Relaxed structures: Na4CuPdF8

Biaxial strain was applied to Na4CuPdF8 in the (001) plane. Positive strain is tensile. Indices refer to the conventional cell of the ordered crystal (P-1). The atoms and the rest of the lattice relaxed, so that the only stress is the imposed one.

Na4CuPdF8 (P-1), -1.2% biaxial strain in the (001) plane, spin-polarized, relaxed in r2SCAN:
{"group": "P-1", "cell": {"a": 3.249, "b": 5.673, "c": 9.437, "alpha": 87.72, "beta": 88.14, "gamma": 87.15}, "sites": [["Cu", "1g", 0, 0.5, 0.5], ["F", "2i", 0.0251, 0.3866, 0.3132], ["F", "2i", 0.0396, 0.8939, 0.2032], ["F", "2i", 0.3051, 0.706, 0.9528], ["F", "2i", 0.4196, 0.2608, 0.5488], ["Na", "2i", 0.4612, 0.4045, 0.8175], ["Na", "2i", 0.4693, 0.9054, 0.6753], ["Pd", "1a", 0, 0, 0]]}

Na4CuPdF8 (P-1), -1.2% biaxial strain in the (001) plane, spin-polarized, relaxed in PBEsol:
{"group": "P-1", "cell": {"a": 3.287, "b": 5.733, "c": 9.44, "alpha": 87.64, "beta": 88.07, "gamma": 86.21}, "sites": [["Cu", "1g", 0, 0.5, 0.5], ["F", "2i", 0.0282, 0.389, 0.3131], ["F", "2i", 0.0446, 0.8978, 0.2022], ["F", "2i", 0.2977, 0.7061, 0.9534], ["F", "2i", 0.4121, 0.2602, 0.5493], ["Na", "2i", 0.4544, 0.4015, 0.8186], ["Na", "2i", 0.464, 0.9022, 0.6756], ["Pd", "1a", 0, 0, 0]]}

Na4CuPdF8 (P-1), +1.2% biaxial strain in the (001) plane, spin-polarized, relaxed in r2SCAN:
{"group": "P-1", "cell": {"a": 3.329, "b": 5.812, "c": 9.198, "alpha": 87.42, "beta": 87.22, "gamma": 87.13}, "sites": [["Cu", "1g", 0, 0.5, 0.5], ["F", "2i", 0.0351, 0.3896, 0.3093], ["F", "2i", 0.057, 0.8972, 0.2069], ["F", "2i", 0.3157, 0.7164, 0.9495], ["F", "2i", 0.4136, 0.2667, 0.55], ["Na", "2i", 0.4487, 0.4006, 0.8168], ["Na", "2i", 0.4612, 0.8989, 0.6783], ["Pd", "1a", 0, 0, 0]]}

Na4CuPdF8 (P-1), +1.2% biaxial strain in the (001) plane, spin-polarized, relaxed in PBEsol:
{"group": "P-1", "cell": {"a": 3.368, "b": 5.872, "c": 9.198, "alpha": 87.45, "beta": 87.27, "gamma": 86.19}, "sites": [["Cu", "1g", 0, 0.5, 0.5], ["F", "2i", 0.0367, 0.3929, 0.3089], ["F", "2i", 0.0602, 0.9021, 0.2062], ["F", "2i", 0.3087, 0.7167, 0.9503], ["F", "2i", 0.405, 0.2661, 0.5502], ["Na", "2i", 0.4466, 0.3977, 0.8172], ["Na", "2i", 0.4592, 0.8953, 0.6791], ["Pd", "1a", 0, 0, 0]]}

Na4CuPdF8 (P-1), +2.4% biaxial strain in the (001) plane, spin-polarized, relaxed in r2SCAN:
{"group": "P-1", "cell": {"a": 3.368, "b": 5.88, "c": 9.087, "alpha": 87.37, "beta": 86.92, "gamma": 87.13}, "sites": [["Cu", "1g", 0, 0.5, 0.5], ["F", "2i", 0.0384, 0.3923, 0.307], ["F", "2i", 0.0636, 0.9007, 0.209], ["F", "2i", 0.3179, 0.7205, 0.9487], ["F", "2i", 0.4109, 0.2699, 0.5501], ["Na", "2i", 0.4466, 0.3987, 0.8162], ["Na", "2i", 0.459, 0.8948, 0.6799], ["Pd", "1a", 0, 0, 0]]}

Na4CuPdF8 (P-1), +2.4% biaxial strain in the (001) plane, spin-polarized, relaxed in PBEsol:
{"group": "P-1", "cell": {"a": 3.408, "b": 5.942, "c": 9.085, "alpha": 87.44, "beta": 86.98, "gamma": 86.19}, "sites": [["Cu", "1g", 0, 0.5, 0.5], ["F", "2i", 0.0406, 0.3966, 0.3061], ["F", "2i", 0.0672, 0.9066, 0.2085], ["F", "2i", 0.3111, 0.7208, 0.9496], ["F", "2i", 0.4019, 0.2693, 0.55], ["Na", "2i", 0.4455, 0.395, 0.8164], ["Na", "2i", 0.457, 0.89, 0.6812], ["Pd", "1a", 0, 0, 0]]}

Na4CuPdF8 (P-1), +2.4% biaxial strain in the (001) plane, other dimensions held, spin-polarized, relaxed in r2SCAN:
{"group": "P-1", "cell": {"a": 3.368, "b": 5.88, "c": 9.311, "alpha": 87.44, "beta": 87.52, "gamma": 87.13}, "sites": [["Cu", "1g", 0, 0.5, 0.5], ["F", "2i", 0.0306, 0.391, 0.3109], ["F", "2i", 0.0527, 0.8989, 0.2052], ["F", "2i", 0.3106, 0.718, 0.9508], ["F", "2i", 0.407, 0.268, 0.5491], ["Na", "2i", 0.4542, 0.4025, 0.8171], ["Na", "2i", 0.4642, 0.8992, 0.6783], ["Pd", "1a", 0, 0, 0]]}

Na4CuPdF8 (P-1), +2.4% biaxial strain in the (001) plane, other dimensions held, spin-polarized, relaxed in PBEsol:
{"group": "P-1", "cell": {"a": 3.408, "b": 5.942, "c": 9.317, "alpha": 87.46, "beta": 87.58, "gamma": 86.19}, "sites": [["Cu", "1g", 0, 0.5, 0.5], ["F", "2i", 0.033, 0.3953, 0.3103], ["F", "2i", 0.0572, 0.9048, 0.2045], ["F", "2i", 0.3021, 0.7178, 0.952], ["F", "2i", 0.3968, 0.2665, 0.549], ["Na", "2i", 0.4513, 0.3989, 0.8177], ["Na", "2i", 0.4615, 0.895, 0.6791], ["Pd", "1a", 0, 0, 0]]}
